Monoclinic Y3GaSe2 from first principles

Y3GaSe2 was modelled from Y3GaSe2 (Immm) by rearranging the Ga and Se atoms into a pattern of space group C2/m.

The geometry is from r2SCAN (VASP, 450 eV cutoff) under symmetry constraints. Values from PBEsol (GPAW) and the machine-learned potential PET-OMat-S follow a separate relaxation.

Computing times, on virtual CPUs of a shared AMD EPYC server
Method | k-points | One run
r2SCAN (VASP) | 5×5×5 | not given
r2SCAN (GPAW) | 5×5×5 | 12 min on 8 CPUs
PBEsol (GPAW) | 5×5×5 | 4.9 min on 6 CPUs
MGGAC (VASP) | 5×5×5 | not given
PET-OMat-S | n/a | under 1 s on 1 CPU
One run is the wall time to compute the 12-atom cell from scratch, at fixed geometry with those k-points, plus any analysis of its bands, orbitals and charges, which differs between methods.

The density of states is a broadened average over interpolated bands, and can be 20% or more from the value at the Fermi level itself.

The crystal is monoclinic, C2/m (No. 12), with a = 7.108 Å, b = 12.312 Å, c = 7.204 Å, β = 109.1°. Its sites are Ga 4g (0, 0.3321, 0); Se 4h (0, 0.1626, 1/2), 2a (0, 0, 0), 2d (0, 1/2, 1/2); Y 8j (0.250, 0.1696, 0.241), 4i (0.740, 0, 0.239).

At 0 K, PET-OMat-S finds no imaginary vibration at the zone centre. In r2SCAN another ordering, of space group Immm, lies 24 meV/atom lower.

Property | Method and value
Formation energy (eV/atom) | r2SCAN gives −1.649, PBEsol gives −1.475, PET-OMat-S gives −1.426
Volume per atom (Å³) | r2SCAN gives 24.81, PBEsol gives 23.61, PET-OMat-S gives 24.80
Bulk modulus (GPa) | PET-OMat-S gives 61
Density of states within 0.4 eV of E_F (states/eV per atom) | r2SCAN gives 0.36, PBEsol gives 0.41

It has no band gap in r2SCAN, and the states at the Fermi level are mainly Y d and Ga p.